Relaxed structures: SrTiSn2Si2

In SrTiSn2Si2, every Ti atom was replaced by Sc, V or Ta. Each began in the structure of SrTiSn2Si2, and the atoms and the lattice relaxed within its symmetry.

SrVSn2Si2 (Amm2), held on the lattice of SrTiSn2Si2, spin-polarized, relaxed in PBEsol (VASP):
{"group": "Amm2", "cell": {"a": 6.798, "b": 3.928, "c": 9.994}, "sites": [["Si", "2a", 0, 0, 0.4112], ["Si", "2b", 0.5, 0, 0.6347], ["Sn", "4c", 0.2782, 0, 0.9802], ["Sr", "2a", 0, 0, 0.6983], ["V", "2b", 0.5, 0, 0.2954]]}
